Relaxed structures: C6H4F4Br2N2

In C6H4F4Br2N2, every N atom was replaced by P, As or Bi. Each began in the structure of C6H4F4Br2N2, and the atoms and the lattice relaxed within its symmetry.

C6H4F4Br2N2 (P-1), relaxed in r2SCAN+D3(BJ)-ATM (our DFT code):
{"group": "P-1", "cell": {"a": 5.914, "b": 6.02, "c": 7.57, "alpha": 108.58, "beta": 105.46, "gamma": 94.74}, "sites": [["Br", "2i", 0.1694, 0.1867, 0.8251], ["C", "2i", 0.1208, 0.9928, 0.9793], ["C", "2i", 0.2939, 0.5759, 0.4924], ["C", "2i", 0.4505, 0.6512, 0.4062], ["F", "2i", 0.1273, 0.766, 0.8827], ["F", "2i", 0.2979, 0.07, 0.1499], ["H", "2i", 0.1269, 0.6399, 0.4851], ["H", "2i", 0.4077, 0.7742, 0.3295], ["N", "2i", 0.3426, 0.4238, 0.5864]]}

C6H4F4Br2N2 (P-1), relaxed in LDA (CP2K):
{"group": "P-1", "cell": {"a": 5.779, "b": 5.809, "c": 7.29, "alpha": 108.48, "beta": 106.17, "gamma": 94.3}, "sites": [["Br", "2i", 0.1759, 0.1867, 0.8159], ["C", "2i", 0.1217, 0.9888, 0.9788], ["C", "2i", 0.2878, 0.5766, 0.4936], ["C", "2i", 0.4421, 0.6557, 0.402], ["F", "2i", 0.1238, 0.7513, 0.8801], ["F", "2i", 0.3056, 0.0673, 0.1577], ["H", "2i", 0.1144, 0.6431, 0.4871], ["H", "2i", 0.3921, 0.7832, 0.3208], ["N", "2i", 0.3451, 0.42, 0.5913]]}

C6H4F4Br2P2 (P-1), relaxed in rVV10 (our DFT code):
{"group": "P-1", "cell": {"a": 5.931, "b": 6.403, "c": 8.311, "alpha": 68.54, "beta": 69.65, "gamma": 89.64}, "sites": [["Br", "2i", 0.1522, 0.2054, 0.1377], ["C", "2i", 0.0276, 0.8836, 0.9944], ["C", "2i", 0.3256, 0.6278, 0.4115], ["C", "2i", 0.405, 0.7189, 0.5135], ["F", "2i", 0.037, 0.2774, 0.8301], ["F", "2i", 0.2701, 0.8941, 0.9039], ["H", "2i", 0.2018, 0.7184, 0.348], ["H", "2i", 0.3353, 0.8737, 0.5248], ["P", "2i", 0.399, 0.3837, 0.3687]]}

C6H4F4Br2P2 (P-1), relaxed in r2SCAN+D3(BJ) (our DFT code):
{"group": "P-1", "cell": {"a": 5.869, "b": 6.482, "c": 8.541, "alpha": 111.97, "beta": 109.95, "gamma": 90.27}, "sites": [["Br", "2i", 0.278, 0.3343, 0.1403], ["C", "2i", 0.0251, 0.8813, 0.9957], ["C", "2i", 0.0926, 0.7816, 0.5023], ["C", "2i", 0.2642, 0.9744, 0.5918], ["F", "2i", 0.1196, 0.8887, 0.1643], ["F", "2i", 0.1867, 0.8141, 0.9156], ["H", "2i", 0.1604, 0.6261, 0.5038], ["H", "2i", 0.4526, 0.9559, 0.6574], ["P", "2i", 0.2196, 0.2465, 0.6148]]}

C6H4F4Br2P2 (P-1), relaxed in r2SCAN+D3(BJ)-ATM (our DFT code):
{"group": "P-1", "cell": {"a": 5.89, "b": 6.505, "c": 8.571, "alpha": 112.11, "beta": 109.82, "gamma": 90.39}, "sites": [["Br", "2i", 0.2785, 0.3331, 0.1403], ["C", "2i", 0.0245, 0.8813, 0.9948], ["C", "2i", 0.0923, 0.7827, 0.5026], ["C", "2i", 0.2632, 0.9754, 0.5917], ["F", "2i", 0.1196, 0.8879, 0.1624], ["F", "2i", 0.1841, 0.8142, 0.9136], ["H", "2i", 0.1598, 0.628, 0.5042], ["H", "2i", 0.4509, 0.9578, 0.6572], ["P", "2i", 0.2186, 0.2465, 0.6143]]}

C6H4F4Br2P2 (P-1), relaxed in LDA (CP2K):
{"group": "P-1", "cell": {"a": 5.827, "b": 6.251, "c": 8.101, "alpha": 68.12, "beta": 69.1, "gamma": 89.81}, "sites": [["Br", "2i", 0.155, 0.2018, 0.1412], ["C", "2i", 0.028, 0.8828, 0.9942], ["C", "2i", 0.3282, 0.6265, 0.4055], ["C", "2i", 0.4037, 0.7231, 0.5086], ["F", "2i", 0.0401, 0.2827, 0.8273], ["F", "2i", 0.2721, 0.8952, 0.9002], ["H", "2i", 0.2051, 0.7181, 0.3364], ["H", "2i", 0.3319, 0.8831, 0.5164], ["P", "2i", 0.4047, 0.3776, 0.3677]]}

C6H4F4Br2As2 (P-1), relaxed in rVV10 (our DFT code):
{"group": "P-1", "cell": {"a": 5.947, "b": 6.476, "c": 8.485, "alpha": 111.23, "beta": 110.11, "gamma": 91.42}, "sites": [["As", "2i", 0.2476, 0.3917, 0.6409], ["Br", "2i", 0.2741, 0.788, 0.1265], ["C", "2i", 0.0278, 0.1169, 0.9983], ["C", "2i", 0.0864, 0.7259, 0.4832], ["C", "2i", 0.2678, 0.6461, 0.5858], ["F", "2i", 0.1382, 0.272, 0.1725], ["F", "2i", 0.1818, 0.1078, 0.9099], ["H", "2i", 0.139, 0.8779, 0.4671], ["H", "2i", 0.4522, 0.7411, 0.6466]]}

C6H4F4Br2As2 (P-1), relaxed in r2SCAN+D3(BJ) (our DFT code):
{"group": "P-1", "cell": {"a": 5.913, "b": 6.57, "c": 8.621, "alpha": 67.71, "beta": 70.27, "gamma": 89.17}, "sites": [["As", "2i", 0.235, 0.2477, 0.3732], ["Br", "2i", 0.2641, 0.3301, 0.871], ["C", "2i", 0.0299, 0.8841, 0.0019], ["C", "2i", 0.0937, 0.7712, 0.5033], ["C", "2i", 0.2669, 0.9537, 0.4102], ["F", "2i", 0.1286, 0.8967, 0.834], ["F", "2i", 0.1884, 0.8158, 0.0843], ["H", "2i", 0.154, 0.6122, 0.5086], ["H", "2i", 0.4511, 0.927, 0.3471]]}

C6H4F4Br2As2 (P-1), relaxed in r2SCAN+D3(BJ)-ATM (our DFT code):
{"group": "P-1", "cell": {"a": 5.927, "b": 6.588, "c": 8.657, "alpha": 67.95, "beta": 70.26, "gamma": 89.41}, "sites": [["As", "2i", 0.2344, 0.2474, 0.374], ["Br", "2i", 0.2632, 0.3299, 0.8703], ["C", "2i", 0.0299, 0.8846, 0.0018], ["C", "2i", 0.094, 0.7722, 0.5033], ["C", "2i", 0.2667, 0.9546, 0.4108], ["F", "2i", 0.1269, 0.8966, 0.8347], ["F", "2i", 0.1893, 0.818, 0.0824], ["H", "2i", 0.1544, 0.614, 0.5087], ["H", "2i", 0.4508, 0.9285, 0.3483]]}

C6H4F4Br2As2 (P-1), relaxed in LDA (CP2K):
{"group": "P-1", "cell": {"a": 5.852, "b": 6.265, "c": 8.173, "alpha": 111.33, "beta": 110.45, "gamma": 91.17}, "sites": [["As", "2i", 0.2485, 0.391, 0.6469], ["Br", "2i", 0.2819, 0.7848, 0.1267], ["C", "2i", 0.0274, 0.1196, 0.9996], ["C", "2i", 0.0857, 0.7279, 0.4809], ["C", "2i", 0.2689, 0.647, 0.588], ["F", "2i", 0.1396, 0.2759, 0.1787], ["F", "2i", 0.1776, 0.112, 0.9065], ["H", "2i", 0.1396, 0.8841, 0.4629], ["H", "2i", 0.4568, 0.7454, 0.6515]]}

C6H4F4Br2Bi2 (P-1), unstable to distortion according to a learned potential, relaxed in rVV10 (our DFT code):
{"group": "P-1", "cell": {"a": 5.985, "b": 6.758, "c": 8.761, "alpha": 67.5, "beta": 70.09, "gamma": 87.69}, "sites": [["Bi", "2i", 0.2731, 0.2615, 0.344], ["Br", "2i", 0.2432, 0.3325, 0.8794], ["C", "2i", 0.0376, 0.8905, 0.9951], ["C", "2i", 0.1092, 0.7464, 0.5084], ["C", "2i", 0.2844, 0.9136, 0.4095], ["F", "2i", 0.1323, 0.9145, 0.8237], ["F", "2i", 0.2059, 0.8232, 0.0704], ["H", "2i", 0.1594, 0.5835, 0.5236], ["H", "2i", 0.4647, 0.877, 0.3479]]}

C6H4F4Br2Bi2 (P-1), unstable to distortion according to a learned potential, relaxed in r2SCAN+D3(BJ) (our DFT code):
{"group": "P-1", "cell": {"a": 5.957, "b": 6.897, "c": 8.805, "alpha": 68.15, "beta": 70.87, "gamma": 88.38}, "sites": [["Bi", "2i", 0.2651, 0.2576, 0.3523], ["Br", "2i", 0.2275, 0.3269, 0.8736], ["C", "2i", 0.0415, 0.8941, 0.996], ["C", "2i", 0.1097, 0.7598, 0.4991], ["C", "2i", 0.2808, 0.9259, 0.4045], ["F", "2i", 0.1257, 0.9115, 0.8306], ["F", "2i", 0.2146, 0.8417, 0.064], ["H", "2i", 0.164, 0.6049, 0.5064], ["H", "2i", 0.4595, 0.8937, 0.3405]]}

C6H4F4Br2Bi2 (P-1), unstable to distortion according to a learned potential, relaxed in r2SCAN+D3(BJ)-ATM (our DFT code):
{"group": "P-1", "cell": {"a": 5.981, "b": 6.906, "c": 8.839, "alpha": 68.41, "beta": 70.76, "gamma": 88.5}, "sites": [["Bi", "2i", 0.2653, 0.2562, 0.3528], ["Br", "2i", 0.2263, 0.3263, 0.8744], ["C", "2i", 0.0415, 0.8944, 0.9956], ["C", "2i", 0.1088, 0.7596, 0.5003], ["C", "2i", 0.28, 0.9249, 0.406], ["F", "2i", 0.1253, 0.9116, 0.8309], ["F", "2i", 0.2142, 0.843, 0.0628], ["H", "2i", 0.1623, 0.6047, 0.5085], ["H", "2i", 0.4583, 0.8921, 0.343]]}

C6H4F4Br2Bi2 (P-1), unstable to distortion according to a learned potential, relaxed in LDA (CP2K):
{"group": "P-1", "cell": {"a": 5.861, "b": 6.608, "c": 8.467, "alpha": 68.0, "beta": 70.27, "gamma": 87.7}, "sites": [["Bi", "2i", 0.2708, 0.2602, 0.3432], ["Br", "2i", 0.2455, 0.3317, 0.8794], ["C", "2i", 0.0391, 0.8902, 0.9942], ["C", "2i", 0.1086, 0.746, 0.5098], ["C", "2i", 0.2856, 0.9152, 0.4089], ["F", "2i", 0.1337, 0.9137, 0.82], ["F", "2i", 0.2071, 0.8223, 0.072], ["H", "2i", 0.1606, 0.5796, 0.5259], ["H", "2i", 0.4697, 0.8773, 0.3455]]}
